Relaxed structures: HGaO2

In HGaO2, every Ga atom was replaced by Al, Y, In or Lu. Each began in the structure of HGaO2, and the atoms and the lattice relaxed within its symmetry.

HAlO2 (Pmn21), relaxed in r2SCAN:
{"group": "Pmn2_1", "cell": {"a": 2.832, "b": 4.225, "c": 4.714}, "sites": [["Al", "2a", 0, 0.7763, 0.0022], ["H", "2a", 0, 0.6935, 0.5198], ["O", "2a", 0, 0.4993, 0.6477], ["O", "2a", 0, 0.9991, 0.3436]]}

HYO2 (Pmn21), relaxed in r2SCAN:
{"group": "Pmn2_1", "cell": {"a": 3.496, "b": 4.858, "c": 5.452}, "sites": [["H", "2a", 0, 0.6799, 0.5234], ["O", "2a", 0, 0.5141, 0.6309], ["O", "2a", 0, 0.9822, 0.3606], ["Y", "2a", 0, 0.7815, 0.9984]]}

HYO2 (Pmn21), relaxed in PBEsol:
{"group": "Pmn2_1", "cell": {"a": 3.475, "b": 4.792, "c": 5.417}, "sites": [["H", "2a", 0, 0.693, 0.5195], ["O", "2a", 0, 0.518, 0.629], ["O", "2a", 0, 0.978, 0.3652], ["Y", "2a", 0, 0.7771, 0.9996]]}

HInO2 (Pmn21), relaxed in r2SCAN:
{"group": "Pmn2_1", "cell": {"a": 3.294, "b": 4.603, "c": 5.294}, "sites": [["H", "2a", 0, 0.6936, 0.5206], ["In", "2a", 0, 0.7739, 0.9979], ["O", "2a", 0, 0.5159, 0.6356], ["O", "2a", 0, 0.9782, 0.3593]]}

HInO2 (Pmn21), relaxed in PBEsol:
{"group": "Pmn2_1", "cell": {"a": 3.292, "b": 4.565, "c": 5.294}, "sites": [["H", "2a", 0, 0.709, 0.5156], ["In", "2a", 0, 0.768, 0.9992], ["O", "2a", 0, 0.5203, 0.634], ["O", "2a", 0, 0.9736, 0.3644]]}

HLuO2 (Pmn21), relaxed in r2SCAN:
{"group": "Pmn2_1", "cell": {"a": 3.391, "b": 4.782, "c": 5.363}, "sites": [["H", "2a", 0, 0.681, 0.5234], ["Lu", "2a", 0, 0.781, 0.9988], ["O", "2a", 0, 0.5134, 0.6341], ["O", "2a", 0, 0.9836, 0.3569]]}

HLuO2 (Pmn21), relaxed in PBEsol:
{"group": "Pmn2_1", "cell": {"a": 3.377, "b": 4.726, "c": 5.341}, "sites": [["H", "2a", 0, 0.6941, 0.5195], ["Lu", "2a", 0, 0.7767, 0], ["O", "2a", 0, 0.5176, 0.6322], ["O", "2a", 0, 0.9789, 0.3616]]}

HInO2 (Pnnm), held on the lattice of HGaO2, relaxed in r2SCAN:
{"group": "Pnnm", "cell": {"a": 4.346, "b": 4.905, "c": 2.958}, "sites": [["H", "2b", 0, 0, 0.5], ["In", "2d", 0, 0.5, 0.5], ["O", "4g", 0.216, 0.1358, 0.5]]}

HInO2 (Pnnm), held on the lattice of HGaO2, relaxed in PBEsol:
{"group": "Pnnm", "cell": {"a": 4.311, "b": 4.904, "c": 2.967}, "sites": [["H", "2b", 0, 0, 0.5], ["In", "2d", 0, 0.5, 0.5], ["O", "4g", 0.2174, 0.137, 0.5]]}
